Relaxed structures: CdZn2Se3

In CdZn2Se3, one Se atom in 18 (site 3 of 3) was replaced by P or I. All runs used one cell of 36 atoms, in which the atoms and the lattice relaxed.

CdZn2Se3 (Cc), relaxed in r2SCAN:
{"group": "Cc", "cell": {"a": 7.117, "b": 12.371, "c": 7.096, "beta": 109.14}, "sites": [["Cd", "4a", 0.0001, 0.0867, 0.0007], ["Se", "4a", 0.3629, 0.4063, 0.108], ["Se", "4a", 0.3656, 0.2386, 0.6293], ["Se", "4a", 0.3932, 0.0816, 0.1311], ["Zn", "4a", 0.4987, 0.2456, 0.9977], ["Zn", "4a", 0.4999, 0.0831, 0.4985]]}

P substituting for Se (site 3 of 3) in CdZn2Se3 (Cc), 1 in 18, relaxed in r2SCAN:
36
Lattice="1.2056 -6.1555 6.6758 1.2103 6.1634 6.6823 -9.4743 0 6.7031" pbc="T T T"
P 0.072 1.18 2.636
Cd -1.105 -0.925 3.281
Se -4.844 1.003 5.818
Se -1.093 3.226 5.818
Se -1.121 -1.163 5.936
Zn -2.349 -3.14 6.703
Zn -5.928 -1.027 6.709
Zn 1.201 -1.021 6.687
Cd -2.338 1.061 6.672
Zn 1.208 3.025 6.701
Cd 1.211 -5.1 6.815
Se 1.086 -1.007 9.148
Se -2.262 -3.213 9.165
Se -6.026 -0.996 9.168
Se -5.817 2.936 9.179
Se 1.278 2.965 9.168
Se -2.441 5.155 9.165
Se -2.29 1.156 9.309
Zn -3.53 -5.133 10.028
Zn 0.094 -3.128 10.004
Zn -7.1 -3.021 10.05
Cd -3.531 -1.067 10.019
Zn -7.203 1.04 9.986
Zn 0.04 1.033 10.041
Zn -3.518 3.14 10.048
Se -7.017 -2.953 12.522
Se -7.208 1.007 12.491
Se -0.055 1.008 12.498
Se -3.443 3.22 12.512
Se -3.475 -1.148 12.649
Se -7.043 5.013 12.656
Zn -4.713 -3.128 13.393
Zn -1.146 -1.014 13.384
Cd -4.721 1.07 13.359
Se -4.657 1.159 15.992
Cd -5.892 -1.069 16.699

P substituting for Se (site 3 of 3) in CdZn2Se3 (Cc), 1 in 18, relaxed in PBEsol:
36
Lattice="1.1944 -6.1126 6.6339 1.1976 6.1179 6.6382 -9.415 -0.0001 6.6661" pbc="T T T"
P 0.067 1.166 2.616
Cd -1.098 -0.918 3.265
Se -4.81 0.997 5.785
Se -1.091 3.198 5.778
Se -1.118 -1.153 5.897
Zn 1.193 -1.015 6.644
Cd -2.324 1.051 6.632
Zn -2.338 -3.118 6.664
Zn -5.891 -1.02 6.669
Zn 1.195 3.003 6.657
Cd 1.199 -5.063 6.775
Se -2.254 -3.187 9.11
Se -5.988 -0.988 9.114
Se 1.075 -1.004 9.09
Se -5.789 2.915 9.124
Se 1.261 2.948 9.108
Se -2.424 5.116 9.109
Se -2.282 1.142 9.248
Zn 0.086 -3.107 9.939
Zn -7.16 1.029 9.93
Zn -3.509 -5.099 9.968
Zn -7.06 -3.001 9.989
Cd -3.515 -1.059 9.961
Zn 0.036 1.023 9.976
Zn -3.504 3.115 9.985
Se -6.981 -2.939 12.444
Se -7.161 0.999 12.415
Se -0.057 1 12.419
Se -3.431 3.191 12.434
Se -3.46 -1.138 12.57
Se -7.007 4.982 12.577
Zn -4.692 -3.106 13.31
Zn -1.143 -1.008 13.301
Cd -4.697 1.059 13.282
Se -4.636 1.144 15.893
Cd -5.863 -1.064 16.598

P substituting for Se (site 3 of 3) in CdZn2Se3 (Cc), 1 in 18, relaxed in HSE06:
36
Lattice="1.2281 -6.1908 6.7067 1.2085 6.2021 6.7207 -9.5083 0.0227 6.7293" pbc="T T T"
P 0.066 1.182 2.645
Cd -1.103 -0.945 3.297
Se -4.853 1.029 5.847
Se -1.105 3.245 5.849
Se -1.122 -1.143 5.958
Zn -2.346 -3.145 6.728
Zn -5.942 -1.019 6.738
Zn 1.215 -1.027 6.723
Cd -2.346 1.078 6.708
Zn 1.211 3.048 6.732
Cd 1.228 -5.137 6.842
Se -2.265 -3.206 9.205
Se -6.028 -0.99 9.214
Se 1.11 -1.006 9.199
Se -5.852 2.983 9.225
Se 1.283 2.995 9.216
Se -2.447 5.201 9.212
Se -2.3 1.167 9.347
Zn 0.109 -3.143 10.047
Zn -7.223 1.048 10.037
Zn -3.526 -5.149 10.071
Zn -7.114 -3.03 10.094
Cd -3.532 -1.061 10.072
Zn 0.045 1.042 10.088
Zn -3.531 3.164 10.097
Se -7.037 -2.957 12.584
Se -7.221 1.039 12.554
Se -0.041 1.03 12.564
Se -3.46 3.247 12.575
Se -3.483 -1.126 12.705
Se -7.074 5.077 12.715
Zn -1.136 -1.012 13.445
Cd -4.73 1.091 13.43
Zn -4.715 -3.128 13.454
Se -4.669 1.175 16.065
Cd -5.902 -1.054 16.786

I substituting for Se (site 3 of 3) in CdZn2Se3 (Cc), 1 in 18, relaxed in r2SCAN:
36
Lattice="1.2514 -6.2562 6.7404 1.2365 6.2598 6.7464 -9.5523 0.0147 6.731" pbc="T T T"
I 0.048 1.153 2.628
Cd -1.341 -1.373 3.449
Se -4.878 1.034 5.864
Se -1.098 3.294 5.904
Se -1.113 -1.157 6.047
Zn -5.928 -1.028 6.724
Zn 1.242 -1.046 6.743
Cd -2.372 1.098 6.732
Zn -2.357 -3.161 6.759
Se -2.298 -3.253 9.245
Se -6.021 -1.039 9.21
Se 1.155 -0.987 9.231
Se -5.84 3.008 9.233
Se 1.366 2.951 9.231
Se -2.506 5.261 9.231
Se -2.296 1.199 9.376
Zn -3.551 -5.2 10.142
Zn -7.101 -3.063 10.127
Cd -3.518 -1.048 10.113
Zn 0.041 1.049 10.105
Zn -3.53 3.197 10.132
Zn -0.104 -2.814 10.218
Zn -6.828 1.019 10.221
Se -7.013 -2.95 12.609
Se -7.212 1.032 12.626
Se -0.085 1.038 12.59
Se -3.436 3.284 12.614
Se -7.042 5.067 12.743
Se -3.472 -1.159 12.758
Cd -8.304 -5.184 13.109
Zn -4.681 -3.175 13.481
Zn -1.135 -1.025 13.497
Cd -4.68 1.099 13.495
Zn -8.307 3.092 13.472
Se -4.648 1.187 16.138
Cd -5.868 -1.076 16.833

I substituting for Se (site 3 of 3) in CdZn2Se3 (Cc), 1 in 18, relaxed in PBEsol:
36
Lattice="1.2397 -6.2106 6.6922 1.2285 6.2144 6.6978 -9.488 0.0117 6.6848" pbc="T T T"
I 0.05 1.145 2.616
Cd -1.324 -1.349 3.422
Se -4.842 1.026 5.823
Se -1.094 3.261 5.861
Se -1.109 -1.143 6.002
Zn -2.344 -3.137 6.707
Zn -5.886 -1.021 6.679
Zn 1.233 -1.038 6.693
Cd -2.361 1.088 6.686
Se -5.98 -1.036 9.146
Se -2.288 -3.229 9.176
Se 1.153 -0.979 9.164
Se 1.353 2.934 9.163
Se -5.802 2.994 9.169
Se -2.483 5.219 9.163
Se -2.285 1.181 9.309
Cd -3.498 -1.045 10.042
Zn 0.04 1.041 10.032
Zn -3.526 -5.166 10.068
Zn -7.059 -3.047 10.056
Zn -0.098 -2.805 10.137
Zn -6.793 1.012 10.145
Zn -3.505 3.17 10.06
Se -6.969 -2.936 12.522
Se -7.163 1.023 12.542
Se -0.082 1.03 12.5
Se -3.417 3.253 12.525
Se -3.453 -1.147 12.665
Se -6.997 5.035 12.656
Cd -8.253 -5.147 13.039
Zn -4.653 -3.153 13.387
Zn -1.127 -1.02 13.396
Cd -4.653 1.088 13.398
Zn -8.256 3.07 13.374
Se -4.62 1.171 16.02
Cd -5.832 -1.066 16.72

I substituting for Se (site 3 of 3) in CdZn2Se3 (Cc), 1 in 18, relaxed in HSE06:
36
Lattice="1.2411 -6.2841 6.7811 1.2384 6.2827 6.7803 -9.6164 0.0016 6.786" pbc="T T T"
I 0.045 1.149 2.645
Cd -1.349 -1.37 3.475
Se -4.904 1.031 5.907
Se -1.118 3.289 5.938
Se -1.135 -1.159 6.074
Zn -2.385 -3.176 6.802
Zn 1.237 -1.053 6.777
Zn -5.972 -1.039 6.775
Cd -2.397 1.095 6.779
Se -2.332 -3.266 9.305
Se -6.065 -1.057 9.279
Se 1.155 -1.001 9.283
Se -5.892 3.021 9.296
Se 1.35 2.97 9.282
Se -2.517 5.266 9.289
Se -2.328 1.179 9.426
Zn -3.588 -5.231 10.209
Zn -7.162 -3.093 10.197
Cd -3.558 -1.063 10.182
Zn 0.026 1.046 10.158
Zn -3.563 3.193 10.195
Zn -0.123 -2.828 10.279
Zn -6.876 1.016 10.293
Se -7.084 -2.992 12.694
Se -7.264 1.024 12.714
Se -0.092 1.034 12.661
Se -3.48 3.274 12.692
Se -3.517 -1.164 12.831
Se -7.105 5.09 12.82
Cd -8.381 -5.217 13.224
Zn -4.731 -3.194 13.567
Zn -1.163 -1.038 13.577
Cd -4.727 1.092 13.587
Zn -8.372 3.098 13.561
Se -4.701 1.166 16.232
Cd -5.928 -1.09 16.947
